Relaxed structures: CdZn3SO3

In strained CdZn3SO3, one Cd atom in 4 was replaced by Ga, Ag or Sb. All runs used one cell of 32 atoms, in which the atoms and the lattice normal to the strained plane relaxed.

CdZn3SO3 (Pm), under +1.5% of biaxial strain in the (001) plane (on the ordered crystal's own axes), relaxed in PBEsol:
{"group": "Pm", "cell": {"a": 5.555, "b": 3.516, "c": 6.127, "beta": 91.96}, "sites": [["Cd", "1b", 0.7816, 0.5, 0.8265], ["O", "1a", 0.2991, 0, 0.3219], ["O", "1a", 0.6936, 0, 0.6318], ["O", "1b", 0.8021, 0.5, 0.1994], ["S", "1b", 0.2429, 0.5, 0.848], ["Zn", "1a", 0.3348, 0, 0.6395], ["Zn", "1a", 0.681, 0, 0.3101], ["Zn", "1b", 0.1649, 0.5, 0.2228]]}

Ga substituting for Cd in CdZn3SO3 (Pm), under +1.5% of biaxial strain in the (001) plane (on the ordered crystal's own axes), 1 in 4, relaxed in PBEsol:
32
Lattice="0 -5.3101 5.9807 0 5.7998 6.081 -7.0319 5.555 0.0501" pbc="T T T"
S -1.758 1.184 1.043
Cd -5.276 4.379 1.077
O -0.205 -1.586 2.032
Zn -3.511 1.993 2.2
Zn -0.005 1.993 2.2
O -3.503 3.971 2.293
Zn -0.025 -1.603 4.1
O -3.518 1.839 4.136
O -7.03 7.394 4.186
Zn -3.523 3.921 4.28
Zn -7.025 9.476 4.33
Zn -5.283 1.1 4.668
Zn -1.758 1.077 4.651
Zn -5.265 6.655 4.718
O -1.758 -0.923 4.784
O -5.31 4.657 4.815
O -1.758 4.61 5.179
S -1.758 1.641 6.911
S -5.291 1.657 6.966
S -5.257 7.212 7.016
Cd -1.758 -0.882 7.066
Cd -5.272 4.624 7.108
Ga -1.758 4.639 7.149
O -3.311 4.214 8.113
Zn -3.492 2.173 8.184
Zn -0.024 2.173 8.184
O -0.013 -1.34 8.274
O -3.494 2.098 10.122
O -0.021 2.098 10.122
Zn -3.491 4.196 10.181
Zn -1.758 1.375 10.775
O -5.238 4.902 10.846

Ag substituting for Cd in CdZn3SO3 (Pm), under +1.5% of biaxial strain in the (001) plane (on the ordered crystal's own axes), 1 in 4, spin-polarized, relaxed in PBEsol:
32
Lattice="0 -5.3679 6.1244 0 5.7416 6.1231 -7.0319 5.5548 -0.0007" pbc="T T T"
S -1.758 0.99 1.031
Cd -5.318 4.36 1.051
Zn -3.487 1.869 2.165
Zn -0.029 1.869 2.165
O -3.495 3.861 2.172
O -6.997 3.964 2.334
O -3.524 1.795 4.127
O -7.024 7.35 4.126
Zn -3.53 3.906 4.165
Zn -0.004 -1.594 4.271
Zn -1.758 1.099 4.733
O -1.758 4.609 4.73
Zn -5.279 1.083 4.772
Zn -5.269 6.638 4.771
O -5.246 4.624 4.901
O -1.758 -0.902 4.986
S -1.758 1.77 7.022
Ag -1.758 4.33 7.031
S -5.236 1.557 7.074
S -5.311 7.112 7.074
Cd -1.758 -0.839 7.234
Cd -5.23 4.547 7.175
O -0.021 -1.507 8.297
Zn -3.524 2.179 8.392
Zn -7.023 7.734 8.391
O -3.551 4.151 8.458
O -3.501 2.004 10.332
O -0.015 2.004 10.332
Zn -7.018 4.093 10.289
Zn -3.512 4.147 10.394
Zn -1.758 1.243 10.933
O -5.302 4.811 11.025

Sb substituting for Cd in CdZn3SO3 (Pm), under +1.5% of biaxial strain in the (001) plane (on the ordered crystal's own axes), 1 in 4, relaxed in PBEsol:
32
Lattice="0 -5.3841 6.2141 0 5.7255 6.1847 -7.0319 5.5548 -0.0147" pbc="T T T"
Cd -5.308 4.241 0.945
S -1.758 1.153 1.044
O -3.567 3.824 2.157
O -0.16 -1.617 2.273
Zn -3.519 1.852 2.308
Zn -7.029 7.407 2.294
Zn -3.512 4.018 4.123
Zn -0.004 -1.582 4.326
O -7 1.907 4.278
O -3.489 1.864 4.259
O -0.027 1.864 4.259
O -1.758 4.79 4.543
Zn -5.236 1.134 4.873
Zn -1.758 1.116 4.908
O -5.257 4.673 4.876
Zn -5.312 6.689 4.859
O -1.758 -0.903 4.981
Cd -5.24 4.412 7.145
S -5.262 1.471 7.223
Sb -1.758 4.309 7.21
S -5.286 7.026 7.209
Cd -1.758 -1.133 7.253
S -1.758 1.403 7.297
O -6.981 3.995 8.356
Zn -3.539 2.008 8.549
O -3.356 4.108 8.457
Zn -7.009 7.563 8.534
Zn -0.004 -1.366 10.337
O -3.548 2.078 10.477
Zn -3.512 4.143 10.511
Zn -1.758 1.326 11.024
O -5.291 4.844 11.075
